Relaxed structures: SrBaNb2O6

The amount of F in SrBaNb2O6 was varied, by putting it in place of one O atom (site 2 of 2) in cells of 20 and 10 atoms. In each cell the atoms and the lattice relaxed.

F substituting for O (site 2 of 2) in SrBaNb2O6 (P4/mmm), 8.33% F, relaxed in LDA (VASP):
{"group": "Fmmm", "cell": {"a": 8.113, "b": 11.368, "c": 11.415}, "sites": [["Ba", "8h", 0, 0.2493, 0.5], ["F", "4a", 0, 0, 0], ["Nb", "8f", 0.25, 0.25, 0.25], ["Nb", "8g", 0.2381, 0, 0.5], ["O", "4b", 0, 0, 0.5], ["O", "8c", 0, 0.25, 0.25], ["O", "32p", 0.2489, 0.1227, 0.1267], ["Sr", "8i", 0, 0, 0.2557]]}

F substituting for O (site 2 of 2) in SrBaNb2O6 (P4/mmm), 16.7% F, relaxed in LDA (VASP):
10
Lattice="0 0 4.0773 5.6832 0 0 0 5.7329 0" pbc="T T T"
Ba 0 0 0
F 2.842 0 0
O 0 2.866 0
Sr 2.842 2.866 0
Nb 2.842 0 2.039
O 1.447 1.455 2.039
O 4.236 1.455 2.039
Nb 0 2.866 2.039
O 1.447 4.278 2.039
O 4.236 4.278 2.039
